Relaxed structures: IrNi5

One point defect at a time was put into IrNi5: Ir-on-Ni antisite (site 1 of 3); Ni vacancy (site 2 of 3). The perfect cell has 36 atoms. Its lattice was held, and the atoms relaxed.

IrNi5 (C2/m), spin-polarized, relaxed in r2SCAN:
{"group": "C2/m", "cell": {"a": 7.962, "b": 3.569, "c": 5.03, "beta": 108.56}, "sites": [["Ir", "2c", 0, 0, 0.5], ["Ni", "2a", 0, 0, 0], ["Ni", "4i", 0.1661, 0.5, 0.3288], ["Ni", "4i", 0.1671, 0.5, 0.8387]]}

A neutral Ir-on-Ni antisite (site 1 of 3) in IrNi5 (C2/m), 36-atom cell, spin-polarized, relaxed in r2SCAN:
{"group": "C2/m", "cell": {"a": 10.658, "b": 10.708, "c": 7.962, "beta": 116.52}, "sites": [["Ir", "2a", 0, 0, 0], ["Ir", "4i", 0.2449, 0.5, 0.7471], ["Ir", "8j", 0.25, 0.3336, 0.2507], ["Ni", "2d", 0, 0.5, 0.5], ["Ni", "4g", 0, 0.3347, 0], ["Ni", "4h", 0, 0.1662, 0.5], ["Ni", "4i", 0.0807, 0.5, 0.2486], ["Ni", "4i", 0.0809, 0, 0.7449], ["Ni", "4i", 0.1624, 0.5, 0.9983], ["Ni", "4i", 0.166, 0, 0.4986], ["Ni", "8j", 0.0801, 0.3327, 0.7476], ["Ni", "8j", 0.082, 0.1682, 0.2509], ["Ni", "8j", 0.1643, 0.3335, 0.4987], ["Ni", "8j", 0.1657, 0.168, 0.9981]]}

A neutral Ir-on-Ni antisite (site 1 of 3) in IrNi5 (C2/m), 36-atom cell, spin-polarized, relaxed in PBEsol:
{"group": "C2/m", "cell": {"a": 10.578, "b": 10.607, "c": 7.927, "beta": 116.38}, "sites": [["Ir", "2a", 0, 0, 0], ["Ir", "4i", 0.2456, 0.5, 0.7476], ["Ir", "8j", 0.2499, 0.3335, 0.2509], ["Ni", "2d", 0, 0.5, 0.5], ["Ni", "4g", 0, 0.3339, 0], ["Ni", "4h", 0, 0.1665, 0.5], ["Ni", "4i", 0.0813, 0.5, 0.2495], ["Ni", "4i", 0.0823, 0, 0.7471], ["Ni", "4i", 0.1636, 0.5, 0.999], ["Ni", "4i", 0.1664, 0, 0.499], ["Ni", "8j", 0.0805, 0.333, 0.7483], ["Ni", "8j", 0.0824, 0.1677, 0.251], ["Ni", "8j", 0.165, 0.3335, 0.4985], ["Ni", "8j", 0.1668, 0.1678, 0.9985]]}

A neutral Ni vacancy (site 2 of 3) in IrNi5 (C2/m), 36-atom cell, spin-polarized, relaxed in r2SCAN:
35
Lattice="-2.3713 5.3539 -4.7725 2.3713 5.3539 4.7725 7.9617 0 0.0141" pbc="T T T"
Ni -2.358 5.354 -4.769
Ni 2.38 5.354 -3.206
Ir 0.794 3.598 -2.397
Ir 4.795 5.354 -2.385
Ir 0.794 7.11 -2.397
Ni 7.17 1.787 -1.554
Ni 3.191 3.574 -1.56
Ni 7.167 5.354 -1.568
Ni 3.191 7.134 -1.56
Ni 7.17 8.921 -1.554
Ni 1.591 1.798 -0.777
Ni 5.575 3.571 -0.76
Ni 1.589 5.354 -0.768
Ni 5.575 7.137 -0.76
Ni 1.591 8.91 -0.777
Ni 3.965 1.772 0.017
Ni 7.964 3.571 0.021
Ni 3.985 5.354 0.007
Ni 7.964 7.137 0.021
Ni 3.965 8.936 0.017
Ni 6.371 1.782 0.779
Ni 2.396 3.558 0.779
Ni 6.372 5.354 0.784
Ni 2.396 7.15 0.779
Ni 6.371 8.926 0.779
Ni 0.812 1.762 1.56
Ni 4.774 3.566 1.578
Ni 0.794 5.354 1.572
Ni 4.774 7.142 1.578
Ni 0.812 8.945 1.56
Ir 7.156 3.563 2.403
Ir 3.185 5.354 2.402
Ir 7.156 7.145 2.403
Ni 5.557 5.354 3.213
Ni 7.922 5.354 4.021

A neutral Ni vacancy (site 2 of 3) in IrNi5 (C2/m), 36-atom cell, spin-polarized, relaxed in PBEsol:
35
Lattice="-2.3512 5.3036 -4.7378 2.3512 5.3036 4.7378 7.9271 0 -0.0022" pbc="T T T"
Ni -2.322 5.304 -4.73
Ni 2.378 5.304 -3.18
Ir 0.796 3.563 -2.387
Ir 4.777 5.304 -2.378
Ir 0.796 7.044 -2.387
Ni 7.141 1.768 -1.567
Ni 3.175 3.539 -1.565
Ni -0.784 5.304 -1.593
Ni 3.175 7.068 -1.565
Ni 7.141 8.839 -1.567
Ni 1.589 1.777 -0.775
Ni 5.558 3.535 -0.773
Ni 1.589 5.304 -0.774
Ni 5.558 7.072 -0.773
Ni 1.589 8.83 -0.775
Ni 3.944 1.751 0.011
Ni 0.002 3.538 0.003
Ni 3.965 5.304 0.001
Ni 0.002 7.07 0.003
Ni 3.944 8.856 0.011
Ni 6.337 1.766 0.77
Ni 2.377 3.527 0.776
Ni 6.338 5.304 0.766
Ni 2.377 7.08 0.776
Ni 6.337 8.841 0.77
Ni 0.805 1.751 1.556
Ni 4.751 3.533 1.566
Ni 0.791 5.304 1.569
Ni 4.751 7.074 1.566
Ni 0.805 8.856 1.556
Ir 7.118 3.536 2.373
Ir 3.163 5.304 2.381
Ir 7.118 7.071 2.373
Ni 5.522 5.304 3.185
Ni 7.893 5.304 3.974
